Tetragonal Y4InSe2S from first principles

This crystal was derived from Y4InSe3 (I4/mmm) by replacing 33.3% of the Se by S in an ordered pattern.

Our DFT code relaxed the cell in r2SCAN, with our DFT code's soft PAW datasets, plane waves to 500 eV, Gaussian smearing of 0.1 eV. A copy was also relaxed with PBEsol (our DFT code) and the machine-learned potential PET-MAD-S 1.6.

Computing times, on virtual CPUs of a shared AMD EPYC server
Method | k-points | One run
r2SCAN (our DFT code) | 9×9×9 | 88 s on 1 CPU
PBEsol (our DFT code) | 9×9×9 | 59 s on 1 CPU
MS0 (VASP) | 9×9×9 | not given
r2SCAN+D3(BJ) (our DFT code) | 9×9×9 | 92 s on 2 CPUs
HSE06 (our DFT code) | 7×7×7 | 42 s on 8 CPUs
HSEsol (our DFT code) | 7×7×7 | 40 s on 8 CPUs
PET-MAD-S 1.6 | n/a | under 1 s on 1 CPU
One run is the wall time to compute the 8-atom cell from scratch, at fixed geometry with those k-points, plus any analysis of its bands, orbitals and charges, which differs between methods.

The formation energy's elemental references include the S8 molecule. The density of states is a broadened average over interpolated bands, and can be 20% or more from the value at the Fermi level itself.

data_Y4InSe2S
_symmetry_space_group_name_H-M 'I4/mmm'
_symmetry_Int_Tables_number 139
_cell_length_a 5.845
_cell_length_b 5.845
_cell_length_c 11.63
_cell_angle_alpha 90
_cell_angle_beta 90
_cell_angle_gamma 90
loop_
_atom_site_label
_atom_site_fract_x
_atom_site_fract_y
_atom_site_fract_z
S1 0 0 0.5
Se1 0 0.5 0.25
Y1 0 0.5 0
Y2 0 0 0.2581
In1 0 0 0

Formation energy (eV/atom): r2SCAN gives −1.741, PBEsol gives −1.568, PET-MAD-S 1.6 gives −1.711
Volume per atom (Å³): r2SCAN gives 24.83, PBEsol gives 23.82, PET-MAD-S 1.6 gives 25.17
Bulk modulus (GPa): r2SCAN gives 74, PBEsol gives 77, PET-MAD-S 1.6 gives 75
Density of states within 0.4 eV of E_F (states/eV per atom): r2SCAN gives 0.27, PBEsol gives 0.31
Shear modulus (GPa): r2SCAN gives 45, PBEsol gives 43, PET-MAD-S 1.6 gives 34

It has no band gap in r2SCAN, and the states at the Fermi level are mainly Y d. It has none in HSE06 or HSEsol either.

At 0 K, PBEsol finds no imaginary vibration at the zone centre. Its r2SCAN energy of mixing from Y4InSe3 and Y4InS3 in the I4/mmm structure is +3 meV/atom.